Relaxed structures: Sn2Si

In Sn2Si, one Sn atom in 20 (next to 4 Sn) was replaced by Al or As. All runs used one cell of 30 atoms, in which the atoms and the lattice relaxed.

Sn2Si (Imma), relaxed in r2SCAN (VASP):
{"group": "Imma", "cell": {"a": 4.333, "b": 4.375, "c": 18.751}, "sites": [["Si", "4e", 0, 0.25, 0.7173], ["Sn", "4e", 0, 0.25, 0.0458], ["Sn", "4e", 0, 0.25, 0.3609]]}

Al substituting for Sn (next to 4 Sn) in Sn2Si (Imma), 1 in 20, relaxed in r2SCAN (VASP):
30
Lattice="8.4931 -4.3754 0 -4.244 -8.7459 0 -6.3685 -2.1853 -9.4355" pbc="T T T"
Sn -2.163 -14.216 -8.571
Sn -6.37 -9.872 -8.624
Sn -2.118 -9.806 -8.624
Sn -6.325 -5.463 -8.571
Al -2.122 -5.466 -8.584
Sn -8.492 -9.845 -6.802
Sn -4.244 -9.839 -6.801
Sn 0.004 -9.834 -6.802
Sn -4.12 -5.47 -6.84
Sn -0.123 -5.462 -6.84
Si -4.242 -7.64 -5.351
Si 0.003 -7.632 -5.354
Si -4.247 -3.301 -5.354
Si -0.001 -3.293 -5.351
Si 0.003 -12.027 -5.346
Si -2.123 -12.028 -4.092
Si 2.129 -12.026 -4.092
Si -2.117 -7.661 -4.095
Si 2.125 -7.654 -4.098
Si -2.127 -3.271 -4.095
Sn -2.087 -9.84 -2.625
Sn 2.089 -9.836 -2.63
Sn -2.122 -5.466 -2.643
Sn 2.161 -5.472 -2.63
Sn 6.337 -5.468 -2.625
Sn 0.002 -9.968 -0.775
Sn 4.239 -9.845 -0.845
Sn 0.011 -5.463 -0.845
Sn 4.248 -5.34 -0.775
Sn 0 -1.093 -0.849

Al substituting for Sn (next to 4 Sn) in Sn2Si (Imma), 1 in 20, relaxed in PBE (VASP) (doubtful: it relaxed to a cell whose proportions differ from the given one's by over 8%):
30
Lattice="8.556 -4.419 0 -4.2774 -8.8372 0 -6.4167 -2.2091 -9.552" pbc="T T T"
Sn -2.183 -14.364 -8.673
Sn -6.418 -9.978 -8.732
Sn -2.137 -9.906 -8.732
Sn -6.372 -5.52 -8.673
Al -2.139 -5.523 -8.686
Sn -8.554 -9.948 -6.875
Sn -4.277 -9.942 -6.874
Sn -0.001 -9.936 -6.875
Sn -4.146 -5.528 -6.913
Sn -0.131 -5.518 -6.913
Si 0.001 -12.151 -5.406
Si -4.273 -7.72 -5.411
Si 0.001 -7.711 -5.414
Si -4.278 -3.336 -5.414
Si -0.004 -3.327 -5.411
Si -2.141 -12.154 -4.15
Si 2.143 -12.149 -4.15
Si -2.133 -7.742 -4.152
Si 2.139 -7.733 -4.155
Si -2.144 -3.304 -4.152
Sn -2.102 -9.944 -2.669
Sn 2.102 -9.938 -2.674
Sn -2.139 -5.523 -2.689
Sn 2.177 -5.528 -2.674
Sn 6.381 -5.522 -2.669
Sn 4.269 -9.948 -0.856
Sn 0.01 -5.518 -0.856
Sn 0 -1.105 -0.861
Sn 0.001 -10.077 -0.785
Sn 4.278 -5.388 -0.785

As substituting for Sn (next to 4 Sn) in Sn2Si (Imma), 1 in 20, relaxed in r2SCAN (VASP):
30
Lattice="8.7275 -4.3519 0 -4.3616 -8.6995 0 -6.5446 -2.1738 -9.2723" pbc="T T T"
Sn -2.22 -14.1 -8.443
Sn -6.574 -9.831 -8.382
Sn -2.149 -9.743 -8.382
Sn -6.503 -5.474 -8.443
As -2.181 -5.437 -8.396
Sn -8.779 -9.779 -6.675
Sn -4.361 -9.787 -6.69
Sn 0.056 -9.795 -6.675
Sn -4.298 -5.445 -6.726
Sn -0.063 -5.43 -6.726
Si 0.002 -11.963 -5.209
Si -4.314 -7.62 -5.226
Si -0.012 -7.608 -5.228
Si -4.349 -3.267 -5.228
Si -0.047 -3.254 -5.226
Si -2.197 -11.981 -4.082
Si 2.201 -11.945 -4.082
Si 2.183 -7.613 -4.052
Si -2.156 -7.63 -4.037
Si -2.206 -3.244 -4.037
Sn -2.185 -9.831 -2.581
Sn 2.167 -9.802 -2.578
Sn -2.181 -5.437 -2.6
Sn 2.2 -5.424 -2.578
Sn 6.551 -5.396 -2.581
Sn 4.367 -9.724 -0.878
Sn -0.001 -5.502 -0.878
Sn 0 -1.088 -0.856
Sn -0.009 -9.868 -0.805
Sn 4.375 -5.358 -0.805

As substituting for Sn (next to 4 Sn) in Sn2Si (Imma), 1 in 20, relaxed in PBE (VASP) (doubtful: it relaxed to a cell whose proportions differ from the given one's by over 8%):
30
Lattice="8.7933 -4.3966 0 -4.3951 -8.79 0 -6.5942 -2.1967 -9.3983" pbc="T T T"
Sn -2.235 -14.243 -8.561
Sn -6.555 -5.535 -8.561
Sn -6.626 -9.932 -8.491
Sn -2.164 -9.846 -8.491
As -2.197 -5.494 -8.508
Sn -8.848 -9.881 -6.756
Sn -4.395 -9.889 -6.77
Sn 0.058 -9.896 -6.756
Sn -4.336 -5.503 -6.812
Sn -0.059 -5.485 -6.812
Si 0.002 -12.087 -5.278
Si -4.35 -7.699 -5.295
Si -0.011 -7.686 -5.299
Si -4.384 -3.302 -5.299
Si -0.045 -3.288 -5.295
Si -2.214 -12.105 -4.136
Si 2.217 -12.069 -4.136
Si -2.173 -7.709 -4.095
Si 2.199 -7.692 -4.111
Si -2.221 -3.278 -4.095
Sn -2.203 -9.932 -2.624
Sn 2.179 -9.902 -2.621
Sn -2.197 -5.494 -2.646
Sn 2.219 -5.482 -2.621
Sn 6.601 -5.453 -2.624
Sn 4.399 -9.821 -0.894
Sn 0 -5.564 -0.894
Sn 0 -1.099 -0.868
Sn -0.011 -9.969 -0.815
Sn 4.41 -5.415 -0.815
